Relaxed structures: AuAgIn

Films of AuAgIn with (11-20) faces were cut to different thicknesses. Each has the bulk's composition, and bare surfaces. The in-plane lattice was held at the bulk's, and all atoms relaxed.

AuAgIn (R3m), relaxed in PBEsol (Quantum ESPRESSO):
{"group": "R3m", "cell": {"a": 3.086, "c": 20.367}, "sites": [["Ag", "3a", 0, 0, 0.9987], ["Au", "3a", 0, 0, 0.2229], ["In", "3a", 0, 0, 0.7784]]}

AuAgIn (R3m), relaxed in LDA (SIESTA):
{"group": "R3m", "cell": {"a": 3.028, "c": 20.571}, "sites": [["Ag", "3a", 0, 0, 0.9985], ["Au", "3a", 0, 0, 0.2237], ["In", "3a", 0, 0, 0.7778]]}

The (11-20) surface of AuAgIn (R3m), 4.7 Å film, relaxed in PBEsol (Quantum ESPRESSO):
9
Lattice="7.0183 0.0188 0 -1.371 5.1666 0 0 0 16.1021" pbc="T T F"
In 3.681 3.607 6.151
Au 1.914 1.575 6.667
Ag -0.68 2.636 6.674
In 4.415 1.028 8.051
Au 1.324 4.113 8.051
Ag 5.649 5.132 8.051
Au 1.914 1.575 9.435
Ag -0.68 2.636 9.428
In 3.681 3.607 9.951

The (11-20) surface of AuAgIn (R3m), 4.7 Å film, relaxed in LDA (SIESTA):
9
Lattice="7.076 0.0694 0 -1.3447 5.0678 0 0 0 16.1021" pbc="T T F"
In 3.74 3.597 6.217
Au 1.933 1.53 6.673
Ag -0.649 2.578 6.686
In 4.46 1.062 8.051
Au 1.336 4.044 8.051
Ag 5.735 5.101 8.051
Au 1.933 1.53 9.429
Ag -0.649 2.578 9.416
In 3.74 3.597 9.885

The (11-20) surface of AuAgIn (R3m), 6.2 Å film, relaxed in PBEsol (Quantum ESPRESSO):
12
Lattice="7.0183 0.0188 0 -1.371 5.1666 0 0 0 17.6531" pbc="T T F"
In 3.759 3.528 6.214
Ag 6.314 2.491 6.741
Au 1.211 4.373 7.14
Au 1.887 1.805 7.444
In 4.444 0.935 8.027
Ag 5.66 5.027 8.022
Ag 6.345 2.443 9.631
In 3.759 3.519 9.626
Au 1.202 4.388 10.21
Au 1.896 1.789 10.513
Ag 5.628 5.074 10.912
In 4.445 0.945 11.439

The (11-20) surface of AuAgIn (R3m), 6.2 Å film, relaxed in LDA (SIESTA):
12
Lattice="7.076 0.0694 0 -1.3447 5.0678 0 0 0 17.6531" pbc="T T F"
In 3.797 3.428 6.286
Ag 6.427 2.464 6.8
Au 1.204 4.397 6.928
Au 1.881 1.892 7.851
In 4.508 0.893 7.999
Ag 5.781 4.941 8.031
Ag 6.453 2.408 9.622
In 3.835 3.427 9.654
Au 1.209 4.426 9.802
Au 1.877 1.863 10.725
Ag 5.755 4.998 10.853
In 4.469 0.894 11.367
